Relaxed structures: Pb4S3Se

One point defect at a time was put into Pb4S3Se: Se-on-S antisite (site 2 of 4); Se vacancy; Pb vacancy (next to 4 S and 2 Se). The perfect cell has 32 atoms. Its lattice was held, and the atoms relaxed.

Pb4S3Se (P-1), relaxed in r2SCAN:
{"group": "P-1", "cell": {"a": 4.259, "b": 9.526, "c": 11.274, "alpha": 90.01, "beta": 100.87, "gamma": 102.9}, "sites": [["Pb", "2i", 0.122, 0.0613, 0.1821], ["Pb", "2i", 0.1237, 0.5584, 0.6891], ["Pb", "2i", 0.3733, 0.6856, 0.0602], ["Pb", "2i", 0.3813, 0.195, 0.5689], ["S", "1d", 0.5, 0, 0], ["S", "1h", 0.5, 0.5, 0.5], ["S", "2i", 0.0023, 0.2481, 0.7565], ["S", "2i", 0.2522, 0.3777, 0.1263], ["Se", "2i", 0.2483, 0.8732, 0.6236]]}

Pb4S3Se (P-1), relaxed in r2SCAN+rVV10:
{"group": "P-1", "cell": {"a": 4.234, "b": 9.473, "c": 11.211, "alpha": 90.0, "beta": 100.87, "gamma": 102.9}, "sites": [["Pb", "2i", 0.1224, 0.0619, 0.1822], ["Pb", "2i", 0.1233, 0.5579, 0.6889], ["Pb", "2i", 0.3732, 0.6859, 0.0598], ["Pb", "2i", 0.3815, 0.1948, 0.5693], ["S", "1d", 0.5, 0, 0], ["S", "1h", 0.5, 0.5, 0.5], ["S", "2i", 0.0023, 0.2479, 0.7568], ["S", "2i", 0.2522, 0.3777, 0.1265], ["Se", "2i", 0.2482, 0.8731, 0.6234]]}

A neutral Se-on-S antisite (site 2 of 4) in Pb4S3Se (P-1), 32-atom cell, relaxed in r2SCAN:
32
Lattice="-0.0014 8.5176 0.0016 9.2852 2.1279 0.0006 -0.4886 -2.1315 -11.0611" pbc="T T T"
S -0.472 -0.004 -11.057
Pb 2.446 -0.009 -10.391
Pb 2.464 4.264 -10.398
S 5.344 -0.003 -9.616
S 5.352 4.259 -9.648
Pb 8.311 4.264 -9.068
Pb 8.329 8.508 -9.051
S 1.934 2.133 -8.36
S 1.934 6.382 -8.362
Pb 4.832 2.134 -7.628
Pb 4.843 6.379 -7.611
Se 7.812 2.13 -6.942
Se 7.802 6.384 -6.897
Pb 1.533 0.008 -6.302
Pb 1.521 4.253 -6.293
S 4.387 -0.002 -5.524
S 4.394 4.258 -5.51
Pb 7.268 4.22 -4.807
Pb 7.262 8.547 -4.815
Se 0.999 2.127 -4.163
Se 0.965 6.39 -4.169
Pb 3.903 6.39 -3.459
Pb 3.951 2.123 -3.44
S 6.863 2.128 -2.682
Se 6.867 6.386 -2.692
Pb 0.468 -0.002 -2.021
Pb 0.545 4.256 -2.005
S 3.475 4.252 -1.381
S 3.446 8.522 -1.381
Pb 6.328 4.217 -0.629
Pb 6.319 8.551 -0.633
S 0.014 6.392 -0.007

A neutral Se-on-S antisite (site 2 of 4) in Pb4S3Se (P-1), 32-atom cell, relaxed in PBEsol:
32
Lattice="-0.0022 8.415 0.0062 9.1737 2.1013 0.006 -0.4876 -2.1117 -10.9248" pbc="T T T"
S -0.472 -0.009 -10.92
Pb 2.412 -0.013 -10.265
Pb 2.426 4.205 -10.271
S 5.278 -0.009 -9.488
S 5.285 4.203 -9.524
Pb 8.2 4.21 -8.95
Pb 8.215 8.397 -8.932
S 1.904 2.103 -8.259
S 1.905 6.302 -8.256
Pb 4.762 2.105 -7.521
Pb 4.772 6.294 -7.505
Se 7.716 2.1 -6.852
Se 7.705 6.303 -6.8
Pb 1.509 0.003 -6.233
Pb 1.498 4.201 -6.222
S 4.331 -0.004 -5.454
S 4.337 4.203 -5.436
Pb 7.179 4.162 -4.734
Pb 7.168 8.444 -4.74
Se 0.984 2.1 -4.113
Se 0.947 6.311 -4.117
Pb 3.911 2.095 -3.395
Pb 3.857 6.311 -3.41
S 6.781 2.1 -2.643
Se 6.787 6.307 -2.648
Pb 0.471 -0.002 -1.998
Pb 0.547 4.201 -1.98
S 3.435 4.201 -1.361
S 3.4 8.417 -1.362
Pb 6.261 4.163 -0.606
Pb 6.248 8.448 -0.61
S 0.012 6.314 -0.006

A neutral Se-on-S antisite (site 2 of 4) in Pb4S3Se (P-1), 32-atom cell, relaxed in r2SCAN+rVV10:
32
Lattice="-0.001 8.4689 0.0014 9.2333 2.1162 -0.0003 -0.4849 -2.119 -10.9993" pbc="T T T"
S -0.469 -0.004 -10.997
Pb 2.434 -0.008 -10.335
Pb 2.45 4.24 -10.343
S 5.314 -0.003 -9.56
S 5.322 4.235 -9.596
Pb 8.263 4.242 -9.017
Pb 8.278 8.458 -9.001
S 1.921 2.121 -8.32
S 1.922 6.346 -8.32
Pb 4.802 2.123 -7.579
Pb 4.813 6.342 -7.563
Se 7.767 2.118 -6.906
Se 7.758 6.347 -6.858
Pb 1.522 0.007 -6.271
Pb 1.512 4.23 -6.262
S 4.362 -0.002 -5.496
S 4.369 4.233 -5.481
Pb 7.23 4.196 -4.775
Pb 7.222 8.501 -4.783
Se 0.958 6.353 -4.151
Se 0.993 2.115 -4.144
Pb 3.935 2.112 -3.42
Pb 3.885 6.354 -3.438
S 6.826 2.116 -2.667
Se 6.831 6.35 -2.676
Pb 0.474 0 -2.01
Pb 0.548 4.231 -1.995
S 3.458 4.228 -1.377
S 3.425 8.472 -1.378
Pb 6.3 4.195 -0.618
Pb 6.289 8.503 -0.624
S 0.012 6.354 -0.011

A neutral Se vacancy in Pb4S3Se (P-1), 32-atom cell, relaxed in r2SCAN:
31
Lattice="-0.0014 8.5176 0.0016 9.2852 2.1279 0.0006 -0.4886 -2.1315 -11.0611" pbc="T T T"
Pb 2.441 0.013 -10.389
Pb 2.456 4.241 -10.36
S 5.357 0.006 -9.66
S 5.352 4.246 -9.651
Pb 8.335 4.244 -9.055
Pb 8.313 8.529 -9.08
S 1.937 2.129 -8.27
S 1.943 6.394 -8.345
Pb 4.853 2.12 -7.61
Pb 4.866 6.386 -7.629
Se 7.86 2.108 -6.889
Se 7.831 6.39 -6.906
Pb 1.535 -0.068 -6.218
Pb 1.531 4.338 -6.219
S 4.388 4.265 -5.523
S 4.484 8.504 -5.47
Pb 7.253 4.269 -4.776
Pb 7.329 8.503 -4.744
Se 0.996 2.125 -4.164
Pb 3.818 6.398 -3.474
Pb 3.952 2.121 -3.427
S 6.868 2.122 -2.693
S 6.782 6.391 -2.722
Pb 0.507 -0.078 -2.1
Pb 0.483 4.32 -2.08
S 3.392 4.275 -1.387
S 3.412 8.516 -1.388
Pb 6.334 4.266 -0.694
Pb 6.319 8.51 -0.678
S 0.015 2.141 -0.099
S 9.278 8.504 -0.012

A neutral Se vacancy in Pb4S3Se (P-1), 32-atom cell, relaxed in PBEsol:
31
Lattice="-0.0022 8.415 0.0062 9.1737 2.1013 0.006 -0.4876 -2.1117 -10.9248" pbc="T T T"
Pb 2.404 0.009 -10.258
Pb 2.414 4.186 -10.229
S 5.286 0 -9.538
S 5.286 4.188 -9.529
Pb 8.204 8.424 -8.964
Pb 8.216 4.182 -8.943
S 1.914 6.314 -8.248
S 1.902 2.096 -8.148
Pb 4.798 2.09 -7.498
Pb 4.797 6.303 -7.519
Se 7.768 2.076 -6.795
Se 7.738 6.308 -6.82
Pb 1.536 -0.063 -6.147
Pb 1.506 4.276 -6.15
S 4.333 4.206 -5.45
S 4.439 8.397 -5.402
Pb 7.164 4.209 -4.707
Pb 7.268 8.399 -4.664
Se 0.982 2.099 -4.113
Pb 3.914 2.093 -3.38
Pb 3.789 6.316 -3.417
S 6.788 2.095 -2.656
S 6.675 6.314 -2.686
Pb 0.495 -0.078 -2.072
Pb 0.465 4.272 -2.064
S 3.34 4.225 -1.375
S 3.365 8.412 -1.357
Pb 6.246 4.21 -0.67
Pb 6.24 8.41 -0.647
S 0.015 2.114 -0.117
S 9.165 8.402 0.001

A neutral Se vacancy in Pb4S3Se (P-1), 32-atom cell, relaxed in r2SCAN+rVV10:
31
Lattice="-0.001 8.4689 0.0014 9.2333 2.1162 -0.0003 -0.4849 -2.119 -10.9993" pbc="T T T"
Pb 2.424 0.019 -10.33
Pb 2.439 4.214 -10.299
S 5.327 0.007 -9.606
S 5.324 4.22 -9.598
Pb 8.287 4.216 -9.008
Pb 8.265 8.484 -9.036
S 1.931 6.359 -8.301
S 1.924 2.116 -8.217
Pb 4.824 2.108 -7.56
Pb 4.839 6.352 -7.584
Se 7.819 2.095 -6.85
Se 7.79 6.354 -6.874
Pb 1.534 -0.077 -6.175
Pb 1.518 4.329 -6.174
S 4.363 4.24 -5.492
S 4.469 8.453 -5.44
Pb 7.214 4.244 -4.748
Pb 7.315 8.455 -4.713
Se 0.991 2.113 -4.144
Pb 3.787 6.362 -3.457
Pb 3.938 2.109 -3.407
S 6.832 2.109 -2.68
S 6.738 6.356 -2.709
Pb 0.509 -0.085 -2.097
Pb 0.475 4.303 -2.084
S 3.371 4.251 -1.382
S 3.391 8.466 -1.379
Pb 6.296 4.243 -0.688
Pb 6.282 8.461 -0.669
S 0.016 2.129 -0.114
S 9.226 8.455 -0.014

A neutral Pb vacancy (next to 4 S and 2 Se) in Pb4S3Se (P-1), 32-atom cell, relaxed in r2SCAN:
31
Lattice="-0.0014 8.5176 0.0016 9.2852 2.1279 0.0006 -0.4886 -2.1315 -11.0611" pbc="T T T"
S 8.764 2.246 -10.987
S -0.396 4.167 -10.972
Pb 2.415 -0.02 -10.407
Pb 2.423 4.29 -10.423
S 5.36 -0.018 -9.721
S 5.413 4.278 -9.65
Pb 8.347 4.278 -9.069
Pb 8.352 8.505 -9.124
S 2.007 2.067 -8.402
S 1.924 6.44 -8.419
Pb 4.833 2.138 -7.628
Pb 4.849 6.353 -7.624
Se 7.804 2.073 -6.877
Se 7.739 6.46 -6.882
Pb 1.511 -0.002 -6.224
Pb 1.483 4.235 -6.171
S 4.364 4.23 -5.595
S 4.39 0.021 -5.521
Pb 7.28 4.21 -4.741
Pb 7.296 8.545 -4.737
Se 0.91 2.137 -4.201
Se 0.999 6.349 -4.191
Pb 3.92 2.078 -3.395
Pb 3.913 6.428 -3.384
S 6.676 2.175 -2.756
S 6.861 6.345 -2.729
Pb 0.488 4.264 -1.984
S 3.436 4.3 -1.409
S 3.631 8.475 -1.388
Pb 6.396 4.229 -0.686
Pb 6.359 8.558 -0.69

A neutral Pb vacancy (next to 4 S and 2 Se) in Pb4S3Se (P-1), 32-atom cell, relaxed in PBEsol:
31
Lattice="-0.0022 8.415 0.0062 9.1737 2.1013 0.006 -0.4876 -2.1117 -10.9248" pbc="T T T"
S -0.428 4.128 -10.864
S 8.66 2.199 -10.849
Pb 2.379 -0.032 -10.306
Pb 2.392 4.239 -10.296
S 5.294 -0.013 -9.57
S 5.312 4.202 -9.534
Pb 8.236 8.399 -9.008
Pb 8.238 4.227 -8.941
S 1.961 2.044 -8.29
S 1.905 6.342 -8.284
Pb 4.768 2.101 -7.539
Pb 4.778 6.284 -7.522
Se 7.703 2.051 -6.797
Se 7.654 6.372 -6.777
Pb 1.492 -0.006 -6.164
Pb 1.466 4.179 -6.119
S 4.339 0.001 -5.454
S 4.329 4.19 -5.486
Pb 7.195 4.158 -4.685
Pb 7.205 8.442 -4.653
Se 0.919 2.097 -4.124
Se 0.987 6.273 -4.127
Pb 3.872 2.066 -3.356
Pb 3.867 6.344 -3.36
S 6.621 2.134 -2.701
S 6.778 6.279 -2.679
Pb 0.482 4.211 -1.97
S 3.402 4.232 -1.378
S 3.556 8.382 -1.358
Pb 6.321 4.182 -0.666
Pb 6.292 8.445 -0.679

A neutral Pb vacancy (next to 4 S and 2 Se) in Pb4S3Se (P-1), 32-atom cell, relaxed in r2SCAN+rVV10:
31
Lattice="-0.001 8.4689 0.0014 9.2333 2.1162 -0.0003 -0.4849 -2.119 -10.9993" pbc="T T T"
S 8.724 2.212 -10.939
S -0.409 4.163 -10.937
Pb 2.397 -0.027 -10.37
Pb 2.413 4.272 -10.372
S 5.331 -0.011 -9.648
S 5.366 4.242 -9.601
Pb 8.3 8.456 -9.082
Pb 8.302 4.258 -9.023
S 1.918 6.393 -8.353
S 1.981 2.063 -8.346
Pb 4.806 2.123 -7.598
Pb 4.817 6.324 -7.581
Se 7.758 2.07 -6.846
Se 7.706 6.413 -6.838
Pb 1.504 0 -6.199
Pb 1.474 4.211 -6.144
S 4.37 0.011 -5.492
S 4.35 4.215 -5.539
Pb 7.245 4.186 -4.721
Pb 7.26 8.501 -4.704
Se 0.917 2.11 -4.154
Se 0.991 6.327 -4.15
Pb 3.899 2.076 -3.379
Pb 3.89 6.391 -3.381
S 6.667 2.152 -2.729
S 6.824 6.318 -2.707
Pb 0.487 4.24 -1.985
S 3.424 4.265 -1.395
S 3.582 8.436 -1.377
Pb 6.366 4.205 -0.683
Pb 6.332 8.506 -0.694
